Relaxed structures: UNi5

Biaxial strain was applied to UNi5 in the (001) plane. Positive strain is tensile. The atoms and the rest of the lattice relaxed, so that the only stress is the imposed one.

UNi5 (F-43m), relaxed in GAM (VASP):
{"group": "F-43m", "cell": {"a": 6.811}, "sites": [["Ni", "4c", 0.25, 0.25, 0.25], ["Ni", "16e", 0.1243, 0.1243, 0.6243], ["U", "4a", 0, 0, 0]]}

UNi5 (F-43m), relaxed in B3LYP+SOC (our DFT code):
{"group": "F-43m", "cell": {"a": 6.792}, "sites": [["Ni", "4c", 0.25, 0.25, 0.25], ["Ni", "16e", 0.1243, 0.1243, 0.6243], ["U", "4a", 0, 0, 0]]}

UNi5 (F-43m), +1% biaxial strain in the (001) plane, relaxed in r2SCAN (our DFT code):
{"group": "I-4m2", "cell": {"a": 4.782, "c": 6.622}, "sites": [["Ni", "2c", 0, 0.5, 0.25], ["Ni", "8i", 0, 0.2486, 0.6238], ["U", "2a", 0, 0, 0]]}

UNi5 (F-43m), +1% biaxial strain in the (001) plane, relaxed in PBEsol (our DFT code):
{"group": "I-4m2", "cell": {"a": 4.764, "c": 6.599}, "sites": [["Ni", "2d", 0, 0.5, 0.75], ["Ni", "8i", 0, 0.2487, 0.3762], ["U", "2a", 0, 0, 0]]}

UNi5 (F-43m), +1% biaxial strain in the (001) plane, relaxed in GAM (VASP):
{"group": "I-4m2", "cell": {"a": 4.864, "c": 6.753}, "sites": [["Ni", "2c", 0, 0.5, 0.25], ["Ni", "8i", 0, 0.2492, 0.6237], ["U", "2a", 0, 0, 0]]}

UNi5 (F-43m), +1% biaxial strain in the (001) plane, relaxed in r2SCAN+SOC (our DFT code):
{"group": "I-4m2", "cell": {"a": 4.781, "c": 6.623}, "sites": [["Ni", "2c", 0, 0.5, 0.25], ["Ni", "8i", 0, 0.2486, 0.6237], ["U", "2a", 0, 0, 0]]}

UNi5 (F-43m), +1% biaxial strain in the (001) plane, relaxed in B3LYP+SOC (our DFT code):
{"group": "I-4m2", "cell": {"a": 4.851, "c": 6.715}, "sites": [["Ni", "2c", 0, 0.5, 0.25], ["Ni", "8i", 0, 0.2489, 0.6241], ["U", "2a", 0, 0, 0]]}

UNi5 (F-43m), +2% biaxial strain in the (001) plane, relaxed in r2SCAN (our DFT code):
{"group": "I-4m2", "cell": {"a": 4.829, "c": 6.551}, "sites": [["Ni", "2d", 0, 0.5, 0.75], ["Ni", "8i", 0, 0.2489, 0.3765], ["U", "2a", 0, 0, 0]]}

UNi5 (F-43m), +2% biaxial strain in the (001) plane, relaxed in PBEsol (our DFT code):
{"group": "I-4m2", "cell": {"a": 4.811, "c": 6.529}, "sites": [["Ni", "2c", 0, 0.5, 0.25], ["Ni", "8i", 0, 0.2492, 0.6234], ["U", "2a", 0, 0, 0]]}

UNi5 (F-43m), +2% biaxial strain in the (001) plane, relaxed in GAM (VASP):
{"group": "I-4m2", "cell": {"a": 4.912, "c": 6.695}, "sites": [["Ni", "2d", 0, 0.5, 0.75], ["Ni", "8i", 0, 0.2499, 0.3769], ["U", "2a", 0, 0, 0]]}

UNi5 (F-43m), +2% biaxial strain in the (001) plane, relaxed in r2SCAN+SOC (our DFT code):
{"group": "I-4m2", "cell": {"a": 4.828, "c": 6.553}, "sites": [["Ni", "2c", 0, 0.5, 0.25], ["Ni", "8i", 0, 0.249, 0.6234], ["U", "2a", 0, 0, 0]]}

UNi5 (F-43m), +2% biaxial strain in the (001) plane, relaxed in B3LYP+SOC (our DFT code):
{"group": "I-4m2", "cell": {"a": 4.899, "c": 6.639}, "sites": [["Ni", "2d", 0, 0.5, 0.75], ["Ni", "8i", 0, 0.2492, 0.3761], ["U", "2a", 0, 0, 0]]}

UNi5 (F-43m), +3% biaxial strain in the (001) plane, relaxed in r2SCAN (our DFT code):
{"group": "I-4m2", "cell": {"a": 4.877, "c": 6.481}, "sites": [["Ni", "2c", 0, 0.5, 0.25], ["Ni", "8i", 0, 0.2493, 0.6232], ["U", "2a", 0, 0, 0]]}

UNi5 (F-43m), +3% biaxial strain in the (001) plane, relaxed in PBEsol (our DFT code):
{"group": "I-4m2", "cell": {"a": 4.858, "c": 6.459}, "sites": [["Ni", "2c", 0, 0.5, 0.25], ["Ni", "8i", 0, 0.2497, 0.623], ["U", "2a", 0, 0, 0]]}

UNi5 (F-43m), +3% biaxial strain in the (001) plane, relaxed in LDA+SOC (our DFT code):
{"group": "I-4m2", "cell": {"a": 4.811, "c": 6.392}, "sites": [["Ni", "2c", 0, 0.5, 0.25], ["Ni", "8i", 0, 0.2499, 0.6228], ["U", "2a", 0, 0, 0]]}

UNi5 (F-43m), +3% biaxial strain in the (001) plane, relaxed in GAM (VASP):
{"group": "I-4m2", "cell": {"a": 4.96, "c": 6.638}, "sites": [["Ni", "2d", 0, 0.5, 0.75], ["Ni", "8i", 0, 0.2507, 0.3775], ["U", "2a", 0, 0, 0]]}

UNi5 (F-43m), +3% biaxial strain in the (001) plane, relaxed in r2SCAN+SOC (our DFT code):
{"group": "I-4m2", "cell": {"a": 4.876, "c": 6.484}, "sites": [["Ni", "2c", 0, 0.5, 0.25], ["Ni", "8i", 0, 0.2495, 0.6231], ["U", "2a", 0, 0, 0]]}

UNi5 (F-43m), +3% biaxial strain in the (001) plane, other dimensions held, relaxed in r2SCAN (our DFT code):
{"group": "I-4m2", "cell": {"a": 4.877, "c": 6.696}, "sites": [["Ni", "2c", 0, 0.5, 0.25], ["Ni", "8i", 0, 0.2487, 0.6237], ["U", "2a", 0, 0, 0]]}

UNi5 (F-43m), +3% biaxial strain in the (001) plane, other dimensions held, relaxed in PBEsol (our DFT code):
{"group": "I-4m2", "cell": {"a": 4.858, "c": 6.671}, "sites": [["Ni", "2c", 0, 0.5, 0.25], ["Ni", "8i", 0, 0.2489, 0.6237], ["U", "2a", 0, 0, 0]]}

UNi5 (F-43m), +3% biaxial strain in the (001) plane, other dimensions held, relaxed in GAM (VASP):
{"group": "I-4m2", "cell": {"a": 4.96, "c": 6.811}, "sites": [["Ni", "2d", 0, 0.5, 0.75], ["Ni", "8i", 0, 0.2497, 0.3766], ["U", "2a", 0, 0, 0]]}

UNi5 (F-43m), +3% biaxial strain in the (001) plane, other dimensions held, relaxed in r2SCAN+SOC (our DFT code):
{"group": "I-4m2", "cell": {"a": 4.876, "c": 6.694}, "sites": [["Ni", "2c", 0, 0.5, 0.25], ["Ni", "8i", 0, 0.2488, 0.6236], ["U", "2a", 0, 0, 0]]}

UNi5 (F-43m), +3% biaxial strain in the (001) plane, other dimensions held, relaxed in B3LYP+SOC (our DFT code):
{"group": "I-4m2", "cell": {"a": 4.947, "c": 6.792}, "sites": [["Ni", "2c", 0, 0.5, 0.25], ["Ni", "8i", 0, 0.249, 0.6241], ["U", "2a", 0, 0, 0]]}
